Relaxed structures: As2Ga2S3Te3

Biaxial strain was applied to As2Ga2S3Te3 in the (0001) plane. Positive strain is tensile. Indices refer to the conventional cell of the ordered crystal (R3m). The atoms and the rest of the lattice relaxed, so that the only stress is the imposed one.

As2Ga2S3Te3 (R3m), -1% biaxial strain in the (0001) plane, relaxed in r2SCAN+rVV10 (VASP):
{"group": "R3m", "cell": {"a": 3.742, "c": 57.108}, "sites": [["As", "3a", 0, 0, 0.3021], ["As", "3a", 0, 0, 0.8096], ["Ga", "3a", 0, 0, 0.1994], ["Ga", "3a", 0, 0, 0.6916], ["S", "3a", 0, 0, 0.5057], ["S", "3a", 0, 0, 0.8856], ["S", "3a", 0, 0, 0.9995], ["Te", "3a", 0, 0, 0.1136], ["Te", "3a", 0, 0, 0.3866], ["Te", "3a", 0, 0, 0.6063]]}

As2Ga2S3Te3 (R3m), -1% biaxial strain in the (0001) plane, relaxed in rev-vdW-DF2 (VASP):
{"group": "R3m", "cell": {"a": 3.756, "c": 56.739}, "sites": [["As", "3a", 0, 0, 0.3017], ["As", "3a", 0, 0, 0.8095], ["Ga", "3a", 0, 0, 0.1998], ["Ga", "3a", 0, 0, 0.6917], ["S", "3a", 0, 0, 0.5058], ["S", "3a", 0, 0, 0.8866], ["S", "3a", 0, 0, 0.9993], ["Te", "3a", 0, 0, 0.1128], ["Te", "3a", 0, 0, 0.3876], ["Te", "3a", 0, 0, 0.6052]]}

As2Ga2S3Te3 (R3m), -0.5% biaxial strain in the (0001) plane, relaxed in r2SCAN+rVV10 (VASP):
{"group": "R3m", "cell": {"a": 3.761, "c": 56.871}, "sites": [["As", "3a", 0, 0, 0.3021], ["As", "3a", 0, 0, 0.8095], ["Ga", "3a", 0, 0, 0.1994], ["Ga", "3a", 0, 0, 0.6917], ["S", "3a", 0, 0, 0.5057], ["S", "3a", 0, 0, 0.8856], ["S", "3a", 0, 0, 0.9994], ["Te", "3a", 0, 0, 0.1136], ["Te", "3a", 0, 0, 0.3865], ["Te", "3a", 0, 0, 0.6063]]}

As2Ga2S3Te3 (R3m), -0.5% biaxial strain in the (0001) plane, relaxed in rev-vdW-DF2 (VASP):
{"group": "R3m", "cell": {"a": 3.775, "c": 56.564}, "sites": [["As", "3a", 0, 0, 0.3017], ["As", "3a", 0, 0, 0.8095], ["Ga", "3a", 0, 0, 0.1999], ["Ga", "3a", 0, 0, 0.6917], ["S", "3a", 0, 0, 0.5058], ["S", "3a", 0, 0, 0.8866], ["S", "3a", 0, 0, 0.9992], ["Te", "3a", 0, 0, 0.1129], ["Te", "3a", 0, 0, 0.3875], ["Te", "3a", 0, 0, 0.6053]]}

As2Ga2S3Te3 (R3m), +0.5% biaxial strain in the (0001) plane, relaxed in r2SCAN+rVV10 (VASP):
{"group": "R3m", "cell": {"a": 3.799, "c": 56.251}, "sites": [["As", "3a", 0, 0, 0.3023], ["As", "3a", 0, 0, 0.8093], ["Ga", "3a", 0, 0, 0.1994], ["Ga", "3a", 0, 0, 0.6922], ["S", "3a", 0, 0, 0.5055], ["S", "3a", 0, 0, 0.8855], ["S", "3a", 0, 0, 0.9993], ["Te", "3a", 0, 0, 0.1134], ["Te", "3a", 0, 0, 0.3865], ["Te", "3a", 0, 0, 0.6064]]}

As2Ga2S3Te3 (R3m), +0.5% biaxial strain in the (0001) plane, relaxed in rev-vdW-DF2 (VASP):
{"group": "R3m", "cell": {"a": 3.813, "c": 56.017}, "sites": [["As", "3a", 0, 0, 0.1906], ["As", "3a", 0, 0, 0.6982], ["Ga", "3a", 0, 0, 0.308], ["Ga", "3a", 0, 0, 0.8001], ["S", "3a", 0, 0, 0.0009], ["S", "3a", 0, 0, 0.1134], ["S", "3a", 0, 0, 0.4944], ["Te", "3a", 0, 0, 0.3947], ["Te", "3a", 0, 0, 0.6125], ["Te", "3a", 0, 0, 0.8872]]}

As2Ga2S3Te3 (R3m), +1% biaxial strain in the (0001) plane, relaxed in r2SCAN+rVV10 (VASP):
{"group": "R3m", "cell": {"a": 3.818, "c": 55.946}, "sites": [["As", "3a", 0, 0, 0.3024], ["As", "3a", 0, 0, 0.8093], ["Ga", "3a", 0, 0, 0.1995], ["Ga", "3a", 0, 0, 0.6924], ["S", "3a", 0, 0, 0.5055], ["S", "3a", 0, 0, 0.8856], ["S", "3a", 0, 0, 0.9992], ["Te", "3a", 0, 0, 0.1134], ["Te", "3a", 0, 0, 0.3864], ["Te", "3a", 0, 0, 0.6064]]}

As2Ga2S3Te3 (R3m), +1% biaxial strain in the (0001) plane, relaxed in rev-vdW-DF2 (VASP):
{"group": "R3m", "cell": {"a": 3.832, "c": 55.708}, "sites": [["As", "3a", 0, 0, 0.1907], ["As", "3a", 0, 0, 0.6982], ["Ga", "3a", 0, 0, 0.3078], ["Ga", "3a", 0, 0, 0.8001], ["S", "3a", 0, 0, 0.0009], ["S", "3a", 0, 0, 0.1134], ["S", "3a", 0, 0, 0.4944], ["Te", "3a", 0, 0, 0.3947], ["Te", "3a", 0, 0, 0.6124], ["Te", "3a", 0, 0, 0.8873]]}

As2Ga2S3Te3 (R3m), +1% biaxial strain in the (0001) plane, other dimensions held, relaxed in r2SCAN+rVV10 (VASP):
{"group": "R3m", "cell": {"a": 3.818, "c": 56.539}, "sites": [["As", "3a", 0, 0, 0.3027], ["As", "3a", 0, 0, 0.8094], ["Ga", "3a", 0, 0, 0.1992], ["Ga", "3a", 0, 0, 0.6923], ["S", "3a", 0, 0, 0.5053], ["S", "3a", 0, 0, 0.885], ["S", "3a", 0, 0, 0.9993], ["Te", "3a", 0, 0, 0.1137], ["Te", "3a", 0, 0, 0.3861], ["Te", "3a", 0, 0, 0.607]]}

As2Ga2S3Te3 (R3m), +1% biaxial strain in the (0001) plane, other dimensions held, relaxed in rev-vdW-DF2 (VASP):
{"group": "R3m", "cell": {"a": 3.832, "c": 56.296}, "sites": [["As", "3a", 0, 0, 0.1905], ["As", "3a", 0, 0, 0.698], ["Ga", "3a", 0, 0, 0.3081], ["Ga", "3a", 0, 0, 0.8002], ["S", "3a", 0, 0, 0.001], ["S", "3a", 0, 0, 0.1138], ["S", "3a", 0, 0, 0.4945], ["Te", "3a", 0, 0, 0.3943], ["Te", "3a", 0, 0, 0.6129], ["Te", "3a", 0, 0, 0.8868]]}
